Relaxed structures: MgCd3S4

Biaxial strain was applied to MgCd3S4 in the (001) plane. Positive strain is tensile. The atoms and the rest of the lattice relaxed, so that the only stress is the imposed one.

MgCd3S4 (P-43m), relaxed in rev-vdW-DF2 (VASP):
{"group": "P-43m", "cell": {"a": 5.83}, "sites": [["Cd", "3c", 0, 0.5, 0.5], ["Mg", "1a", 0, 0, 0], ["S", "4e", 0.243, 0.243, 0.243]]}

MgCd3S4 (P-43m), relaxed in MS2 (VASP):
{"group": "P-43m", "cell": {"a": 5.816}, "sites": [["Cd", "3c", 0, 0.5, 0.5], ["Mg", "1a", 0, 0, 0], ["S", "4e", 0.2429, 0.2429, 0.2429]]}

MgCd3S4 (P-43m), -0.8% biaxial strain in the (001) plane, relaxed in HSE06 (our DFT code):
{"group": "P-42m", "cell": {"a": 5.782, "c": 5.894}, "sites": [["Cd", "1d", 0.5, 0.5, 0], ["Cd", "2f", 0, 0.5, 0.5], ["Mg", "1a", 0, 0, 0], ["S", "4n", 0.2435, 0.2435, 0.2437]]}

MgCd3S4 (P-43m), -0.8% biaxial strain in the (001) plane, relaxed in PBEsol (our DFT code):
{"group": "P-42m", "cell": {"a": 5.733, "c": 5.847}, "sites": [["Cd", "1d", 0.5, 0.5, 0], ["Cd", "2f", 0, 0.5, 0.5], ["Mg", "1a", 0, 0, 0], ["S", "4n", 0.2447, 0.2447, 0.2449]]}

MgCd3S4 (P-43m), -0.8% biaxial strain in the (001) plane, relaxed in r2SCAN (our DFT code):
{"group": "P-42m", "cell": {"a": 5.776, "c": 5.889}, "sites": [["Cd", "1d", 0.5, 0.5, 0], ["Cd", "2f", 0, 0.5, 0.5], ["Mg", "1a", 0, 0, 0], ["S", "4n", 0.2434, 0.2434, 0.2436]]}

MgCd3S4 (P-43m), -0.8% biaxial strain in the (001) plane, relaxed in MS2 (VASP):
{"group": "P-42m", "cell": {"a": 5.769, "c": 5.895}, "sites": [["Cd", "1d", 0.5, 0.5, 0], ["Cd", "2f", 0, 0.5, 0.5], ["Mg", "1a", 0, 0, 0], ["S", "4n", 0.2428, 0.2428, 0.243]]}

MgCd3S4 (P-43m), -1.6% biaxial strain in the (001) plane, relaxed in HSE06 (our DFT code):
{"group": "P-42m", "cell": {"a": 5.735, "c": 5.958}, "sites": [["Cd", "1d", 0.5, 0.5, 0], ["Cd", "2f", 0, 0.5, 0.5], ["Mg", "1a", 0, 0, 0], ["S", "4n", 0.2434, 0.2434, 0.2438]]}

MgCd3S4 (P-43m), -1.6% biaxial strain in the (001) plane, relaxed in PBEsol (our DFT code):
{"group": "P-42m", "cell": {"a": 5.687, "c": 5.913}, "sites": [["Cd", "1d", 0.5, 0.5, 0], ["Cd", "2f", 0, 0.5, 0.5], ["Mg", "1a", 0, 0, 0], ["S", "4n", 0.2446, 0.2446, 0.245]]}

MgCd3S4 (P-43m), -1.6% biaxial strain in the (001) plane, relaxed in r2SCAN (our DFT code):
{"group": "P-42m", "cell": {"a": 5.729, "c": 5.955}, "sites": [["Cd", "1d", 0.5, 0.5, 0], ["Cd", "2f", 0, 0.5, 0.5], ["Mg", "1a", 0, 0, 0], ["S", "4n", 0.2433, 0.2433, 0.2437]]}

MgCd3S4 (P-43m), -1.6% biaxial strain in the (001) plane, relaxed in MS2 (VASP):
{"group": "P-42m", "cell": {"a": 5.723, "c": 5.962}, "sites": [["Cd", "1d", 0.5, 0.5, 0], ["Cd", "2f", 0, 0.5, 0.5], ["Mg", "1a", 0, 0, 0], ["S", "4n", 0.2427, 0.2427, 0.2431]]}

MgCd3S4 (P-43m), -2.4% biaxial strain in the (001) plane, relaxed in HSE06 (our DFT code):
{"group": "P-42m", "cell": {"a": 5.689, "c": 6.02}, "sites": [["Cd", "1d", 0.5, 0.5, 0], ["Cd", "2f", 0, 0.5, 0.5], ["Mg", "1a", 0, 0, 0], ["S", "4n", 0.2433, 0.2433, 0.2439]]}

MgCd3S4 (P-43m), -2.4% biaxial strain in the (001) plane, relaxed in PBEsol (our DFT code):
{"group": "P-42m", "cell": {"a": 5.641, "c": 5.977}, "sites": [["Cd", "1d", 0.5, 0.5, 0], ["Cd", "2f", 0, 0.5, 0.5], ["Mg", "1a", 0, 0, 0], ["S", "4n", 0.2444, 0.2444, 0.2451]]}

MgCd3S4 (P-43m), -2.4% biaxial strain in the (001) plane, relaxed in r2SCAN (our DFT code):
{"group": "P-42m", "cell": {"a": 5.683, "c": 6.02}, "sites": [["Cd", "1d", 0.5, 0.5, 0], ["Cd", "2f", 0, 0.5, 0.5], ["Mg", "1a", 0, 0, 0], ["S", "4n", 0.2432, 0.2432, 0.2438]]}

MgCd3S4 (P-43m), -2.4% biaxial strain in the (001) plane, relaxed in rev-vdW-DF2 (VASP):
{"group": "P-42m", "cell": {"a": 5.69, "c": 6.031}, "sites": [["Cd", "1d", 0.5, 0.5, 0], ["Cd", "2f", 0, 0.5, 0.5], ["Mg", "1a", 0, 0, 0], ["S", "4n", 0.2426, 0.2426, 0.2433]]}

MgCd3S4 (P-43m), -2.4% biaxial strain in the (001) plane, relaxed in MS2 (VASP):
{"group": "P-42m", "cell": {"a": 5.676, "c": 6.024}, "sites": [["Cd", "1d", 0.5, 0.5, 0], ["Cd", "2f", 0, 0.5, 0.5], ["Mg", "1a", 0, 0, 0], ["S", "4n", 0.2426, 0.2426, 0.2432]]}

MgCd3S4 (P-43m), -2.4% biaxial strain in the (001) plane, other dimensions held, relaxed in HSE06 (our DFT code):
{"group": "P-42m", "cell": {"a": 5.689, "c": 5.829}, "sites": [["Cd", "1d", 0.5, 0.5, 0], ["Cd", "2f", 0, 0.5, 0.5], ["Mg", "1a", 0, 0, 0], ["S", "4n", 0.2431, 0.2431, 0.2434]]}

MgCd3S4 (P-43m), -2.4% biaxial strain in the (001) plane, other dimensions held, relaxed in PBEsol (our DFT code):
{"group": "P-42m", "cell": {"a": 5.641, "c": 5.78}, "sites": [["Cd", "1d", 0.5, 0.5, 0], ["Cd", "2f", 0, 0.5, 0.5], ["Mg", "1a", 0, 0, 0], ["S", "4n", 0.2442, 0.2442, 0.2445]]}

MgCd3S4 (P-43m), -2.4% biaxial strain in the (001) plane, other dimensions held, relaxed in r2SCAN (our DFT code):
{"group": "P-42m", "cell": {"a": 5.683, "c": 5.822}, "sites": [["Cd", "1d", 0.5, 0.5, 0], ["Cd", "2f", 0, 0.5, 0.5], ["Mg", "1a", 0, 0, 0], ["S", "4n", 0.243, 0.243, 0.2433]]}

MgCd3S4 (P-43m), -2.4% biaxial strain in the (001) plane, other dimensions held, relaxed in MS2 (VASP):
{"group": "P-42m", "cell": {"a": 5.676, "c": 5.816}, "sites": [["Cd", "1d", 0.5, 0.5, 0], ["Cd", "2f", 0, 0.5, 0.5], ["Mg", "1a", 0, 0, 0], ["S", "4n", 0.2424, 0.2424, 0.2427]]}
